Relaxed structures: Hf4SeS

In Hf4SeS, every Hf atom was replaced by Ti or Zr. Each began in the structure of Hf4SeS, and the atoms and the lattice relaxed within its symmetry.

Hf4SeS (P-6m2), relaxed in SOGGA (VASP):
{"group": "P-6m2", "cell": {"a": 3.353, "c": 11.912}, "sites": [["Hf", "2g", 0, 0, 0.1588], ["Hf", "2h", "1/3", "2/3", 0.3545], ["S", "1f", "2/3", "1/3", 0.5], ["Se", "1e", "2/3", "1/3", 0]]}

Hf4SeS (P-6m2), relaxed in revTPSS (VASP):
{"group": "P-6m2", "cell": {"a": 3.369, "c": 12.01}, "sites": [["Hf", "2g", 0, 0, 0.1596], ["Hf", "2h", "1/3", "2/3", 0.3526], ["S", "1f", "2/3", "1/3", 0.5], ["Se", "1e", "2/3", "1/3", 0]]}

Ti4SeS (P-6m2), relaxed in PBEsol (our DFT code):
{"group": "P-6m2", "cell": {"a": 3.195, "c": 11.006}, "sites": [["S", "1f", "2/3", "1/3", 0.5], ["Se", "1e", "2/3", "1/3", 0], ["Ti", "2g", 0, 0, 0.1615], ["Ti", "2h", "1/3", "2/3", 0.3537]]}

Ti4SeS (P-6m2), relaxed in SOGGA (VASP):
{"group": "P-6m2", "cell": {"a": 3.178, "c": 11.006}, "sites": [["S", "1f", "2/3", "1/3", 0.5], ["Se", "1e", "2/3", "1/3", 0], ["Ti", "2g", 0, 0, 0.1614], ["Ti", "2h", "1/3", "2/3", 0.3538]]}

Ti4SeS (P-6m2), relaxed in revTPSS (VASP):
{"group": "P-6m2", "cell": {"a": 3.205, "c": 11.122}, "sites": [["S", "1f", "2/3", "1/3", 0.5], ["Se", "1e", "2/3", "1/3", 0], ["Ti", "2g", 0, 0, 0.1617], ["Ti", "2h", "1/3", "2/3", 0.3522]]}

Zr4SeS (P-6m2), relaxed in PBEsol (our DFT code):
{"group": "P-6m2", "cell": {"a": 3.428, "c": 12.043}, "sites": [["S", "1f", "2/3", "1/3", 0.5], ["Se", "1e", "2/3", "1/3", 0], ["Zr", "2g", 0, 0, 0.1563], ["Zr", "2h", "1/3", "2/3", 0.3566]]}

Zr4SeS (P-6m2), relaxed in SOGGA (VASP):
{"group": "P-6m2", "cell": {"a": 3.415, "c": 12.038}, "sites": [["S", "1f", "2/3", "1/3", 0.5], ["Se", "1e", "2/3", "1/3", 0], ["Zr", "2g", 0, 0, 0.1559], ["Zr", "2h", "1/3", "2/3", 0.3571]]}

Zr4SeS (P-6m2), relaxed in revTPSS (VASP):
{"group": "P-6m2", "cell": {"a": 3.441, "c": 12.167}, "sites": [["S", "1f", "2/3", "1/3", 0.5], ["Se", "1e", "2/3", "1/3", 0], ["Zr", "2g", 0, 0, 0.1568], ["Zr", "2h", "1/3", "2/3", 0.3552]]}

Ti4SeS (P-6m2), held on the lattice of Hf4SeS, relaxed in r2SCAN (our DFT code):
{"group": "P-6m2", "cell": {"a": 3.41, "c": 11.986}, "sites": [["S", "1f", "2/3", "1/3", 0.5], ["Se", "1e", "2/3", "1/3", 0], ["Ti", "2g", 0, 0, 0.1604], ["Ti", "2h", "1/3", "2/3", 0.3541]]}

Ti4SeS (P-6m2), held on the lattice of Hf4SeS, relaxed in PBEsol (our DFT code):
{"group": "P-6m2", "cell": {"a": 3.37, "c": 11.931}, "sites": [["S", "1f", "2/3", "1/3", 0.5], ["Se", "1e", "2/3", "1/3", 0], ["Ti", "2g", 0, 0, 0.1601], ["Ti", "2h", "1/3", "2/3", 0.356]]}

Ti4SeS (P-6m2), held on the lattice of Hf4SeS, relaxed in SOGGA (VASP):
{"group": "P-6m2", "cell": {"a": 3.353, "c": 11.912}, "sites": [["S", "1f", "2/3", "1/3", 0.5], ["Se", "1e", "2/3", "1/3", 0], ["Ti", "2g", 0, 0, 0.1595], ["Ti", "2h", "1/3", "2/3", 0.3566]]}

Ti4SeS (P-6m2), held on the lattice of Hf4SeS, relaxed in revTPSS (VASP):
{"group": "P-6m2", "cell": {"a": 3.37, "c": 12.009}, "sites": [["S", "1f", "2/3", "1/3", 0.5], ["Se", "1e", "2/3", "1/3", 0], ["Ti", "2g", 0, 0, 0.161], ["Ti", "2h", "1/3", "2/3", 0.3534]]}
